Relaxed structures: MgTaRh2

Films of MgTaRh2 with (100) faces were cut to different thicknesses. Each has the bulk's composition, and bare surfaces. Indices refer to the conventional cell of the ordered crystal (I4/mmm). On the cubic axes of the simpler crystal in which Mg and Ta aren't told apart, (100) is of the type {110}. The in-plane lattice was held at the bulk's, and all atoms relaxed.

The (100) surface of MgTaRh2 (I4/mmm), 4.2 Å film, relaxed in r2SCAN:
8
Lattice="6.7357 0 0 0 4.2494 0 0 0 15.1124" pbc="T T F"
Mg 3.368 2.125 6.032
Rh 1.495 0 6.597
Rh 5.241 0 6.597
Ta 0 2.125 6.828
Ta 3.368 0 8.284
Rh 1.873 2.125 8.516
Rh 4.863 2.125 8.516
Mg 0 0 9.08

The (100) surface of MgTaRh2 (I4/mmm), 4.2 Å film, relaxed in PBEsol:
8
Lattice="6.7291 0 0 0 4.2247 0 0 0 15.1124" pbc="T T F"
Mg 3.365 2.112 6.027
Rh 1.485 0 6.604
Rh 5.244 0 6.604
Ta 0 2.112 6.837
Ta 3.365 0 8.275
Rh 1.879 2.112 8.508
Rh 4.85 2.112 8.508
Mg 0 0 9.085

The (100) surface of MgTaRh2 (I4/mmm), 6.3 Å film, relaxed in r2SCAN:
12
Lattice="6.7357 0 0 0 4.2494 0 0 0 17.2247" pbc="T T F"
Mg 3.368 2.125 6.089
Rh 1.59 0 6.605
Rh 5.146 0 6.605
Ta 0 2.125 6.617
Mg 0 0 8.612
Ta 3.368 0 8.612
Rh 1.77 2.125 8.612
Rh 4.966 2.125 8.612
Rh 1.59 0 10.62
Rh 5.146 0 10.62
Ta 0 2.125 10.607
Mg 3.368 2.125 11.135

The (100) surface of MgTaRh2 (I4/mmm), 6.3 Å film, relaxed in PBEsol:
12
Lattice="6.7291 0 0 0 4.2247 0 0 0 17.2247" pbc="T T F"
Mg 3.365 2.112 6.098
Rh 1.592 0 6.618
Rh 5.137 0 6.618
Ta 0 2.112 6.626
Mg 0 0 8.612
Ta 3.365 0 8.612
Rh 1.763 2.112 8.612
Rh 4.966 2.112 8.612
Rh 1.592 0 10.607
Rh 5.137 0 10.607
Ta 0 2.112 10.599
Mg 3.365 2.112 11.127

The (100) surface of MgTaRh2 (I4/mmm), 8.4 Å film, relaxed in r2SCAN:
16
Lattice="6.7357 0 0 0 4.2494 0 0 0 19.3371" pbc="T T F"
Mg 3.368 2.125 6.05
Rh 1.584 0 6.594
Rh 5.152 0 6.594
Ta 0 2.125 6.594
Ta 3.368 0 8.467
Rh 1.723 2.125 8.586
Rh 5.013 2.125 8.586
Mg 0 0 8.672
Mg 3.368 2.125 10.665
Rh 1.645 0 10.751
Rh 5.091 0 10.751
Ta 0 2.125 10.87
Ta 3.368 0 12.743
Rh 1.784 2.125 12.743
Rh 4.951 2.125 12.743
Mg 0 0 13.287

The (100) surface of MgTaRh2 (I4/mmm), 8.4 Å film, relaxed in PBEsol:
16
Lattice="6.7291 0 0 0 4.2247 0 0 0 19.3371" pbc="T T F"
Mg 3.365 2.112 6.07
Rh 1.582 0 6.614
Rh 5.147 0 6.614
Ta 0 2.112 6.611
Ta 3.365 0 8.482
Rh 1.72 2.112 8.591
Rh 5.009 2.112 8.591
Mg 0 0 8.682
Rh 1.645 0 10.746
Rh 5.085 0 10.746
Mg 3.365 2.112 10.655
Ta 0 2.112 10.855
Ta 3.365 0 12.726
Rh 1.782 2.112 12.723
Rh 4.947 2.112 12.723
Mg 0 0 13.267
